Relaxed structures: W2Se3Te

Sheets with different numbers of (001) layers were taken from layered W2Se3Te, stacked as in the bulk. Indices refer to the conventional cell of the ordered crystal (P21/m). On the hexagonal axes of the simpler crystal in which Se and Te aren't told apart, (001) is of the type {0001}. Each sheet stands free in vacuum, and its atoms and in-plane lattice relaxed.

A sheet of W2Se3Te (P21/m), 1 layer, relaxed in PBE+D3(BJ) (GPAW):
6
Lattice="3.337 0 0 0 5.7666 0 0 0 16.5764" pbc="T T F"
Te 2.503 0.575 6.495
Se 0.834 3.456 6.723
W 2.503 2.518 8.391
W 0.834 5.357 8.395
Se 2.503 0.578 10.036
Se 0.834 3.45 10.075

A sheet of W2Se3Te (P21/m), 2 layers, relaxed in PBE+D3(BJ) (GPAW):
12
Lattice="3.3341 0 0 0 5.7611 0 0 0 23.1227" pbc="T T F"
Te 2.501 0.573 6.49
Se 0.834 3.452 6.717
W 2.501 2.514 8.386
W 0.834 5.352 8.39
Se 2.501 0.576 10.032
Se 0.834 3.446 10.067
Se 2.501 2.497 13.056
Se 0.834 5.366 13.091
W 2.501 0.591 14.733
W 0.834 3.429 14.737
Se 2.501 2.491 16.405
Te 0.834 5.369 16.633
